Magnetic moments of Li2PtMnF7 (Imma)

The starting structure is that of Na2NiAlF7 (Imma), with Al replaced by Mn, Na replaced by Li, and Ni replaced by Pt.

VASP relaxed the atoms and the lattice in PBE+U, with PBE PAW potentials (Li_sv, F, Mn_pv, Pt), a 520 eV cutoff, Gaussian smearing of 0.05 eV, U = 3.9 eV on Mn d and 4×4×4 k-points along the computed cell's own vectors. r2SCAN was run once at that geometry, with no U, from the same starting spins. The spins are collinear and spin–orbit coupling is left out, so no moment has an orbital part. An atom's moment is the part within a sphere round it, so the atoms' moments needn't add up to the cell's. In a test, such moments on V to Ni lay typically 0.2 to 0.4 μB from measured ordered moments. In a test, a search of spin orders like the one below ended with antiparallel spins for three in four known antiferromagnets, and with parallel ones for seven in eight ferromagnets.

Computing times, on virtual CPUs of a shared server
Method | k-points | Work | Runs | Total CPU time
PBE+U (VASP) | 4×4×4 | 1 cell of 22 atoms, relaxed | 4 | 2.9 h
r2SCAN (VASP) | 4×4×4 | 1 cell of 22 atoms, fixed geometry | 1 | 72 min
A total includes any relaxation, mostly from another method's geometry, and further runs for band edges, spin states, other properties or references, whose cells and meshes can differ.

A machine-learned potential finds that the relaxed structure, once disturbed, distorts and gains about 77 meV per atom or more. The atoms moved far, or the cell changed much in shape, as it relaxed. So its bonds may not be those of the starting structure. In a metal, r2SCAN tends to overstate moments. The PBE+U formation energy is against the pure elements, each relaxed by the same method but with no U on Mn. It includes the fitted corrections of Wang et al. (2021) that the Materials Project uses: −0.462 eV for each F and −1.668 eV for each Mn. In a test on known compounds, such values lay typically 0.05 eV per atom from measured enthalpies, and over 0.18 in one case of ten. It doesn't show whether the crystal is stable against other compounds.

Property | Method and value
Net spin moment of the 22-atom cell | PBE+U gives 9.50 μB, r2SCAN gives 9.50 μB
Formation energy | PBE+U gives −2.431 eV/atom
Volume | PBE+U gives 13.58 Å³ per atom

In PBE+U the state given has parallel spins, and no gap or one of under 0.1 eV. Its spins started with sizes of 5 μB on Mn. The crystal was first relaxed from a start with parallel spins, and one other pattern of signs was then tried at that geometry. The first state is the one given. The other had antiparallel spins that cancel, and lay 14 meV per atom of Mn above it. An order that wasn't tried may lie lower. The relaxation kept the symmetry of the atoms and their starting spins. Any distortions of under 0.02 Å were then averaged out.

The crystal is orthorhombic (Imma). Its 22-atom cell in JSON:
{"lattice_angstrom": [[-4.3221, 5.1523, 3.3533], [4.3221, -5.1523, 3.3533], [4.3221, 5.1523, -3.3533]], "species": ["Li", "Li", "Li", "Li", "F", "F", "F", "F", "F", "F", "F", "F", "F", "F", "F", "F", "F", "F", "Mn", "Mn", "Pt", "Pt"], "fractional": [[0.0, 0.0, 0.5], [0.0, 0.5, 0.0], [0.0, 0.0, 0.0], [0.5, 0.0, 0.5], [0.6004, 0.2586, 0.9093], [0.1507, 0.309, 0.4093], [0.5471, 0.7971, 0.75], [0.1859, 0.7703, 0.4156], [0.6004, 0.691, 0.3418], [0.1453, 0.2297, 0.9156], [0.4529, 0.2029, 0.25], [0.8141, 0.2297, 0.5844], [0.8547, 0.7703, 0.0844], [0.3996, 0.309, 0.6582], [0.1507, 0.7414, 0.8418], [0.3996, 0.7414, 0.0907], [0.8493, 0.691, 0.5907], [0.8493, 0.2586, 0.1582], [0.5, 0.5, 0.0], [0.0, 0.5, 0.5], [0.5, 0.0, 0.0], [0.5, 0.5, 0.5]]}

Spin moments in μB, in the same order of atoms:
PBE+U: 0.00 0.00 0.00 0.00 0.01 0.01 −0.05 0.02 0.01 0.02 −0.05 0.02 0.02 0.01 0.01 0.01 0.01 0.01 4.66 4.66 −0.16 −0.16
r2SCAN: 0.00 0.00 0.00 0.00 0.02 0.02 −0.05 0.03 0.02 0.03 −0.05 0.03 0.03 0.02 0.02 0.02 0.02 0.02 4.59 4.59 −0.15 −0.15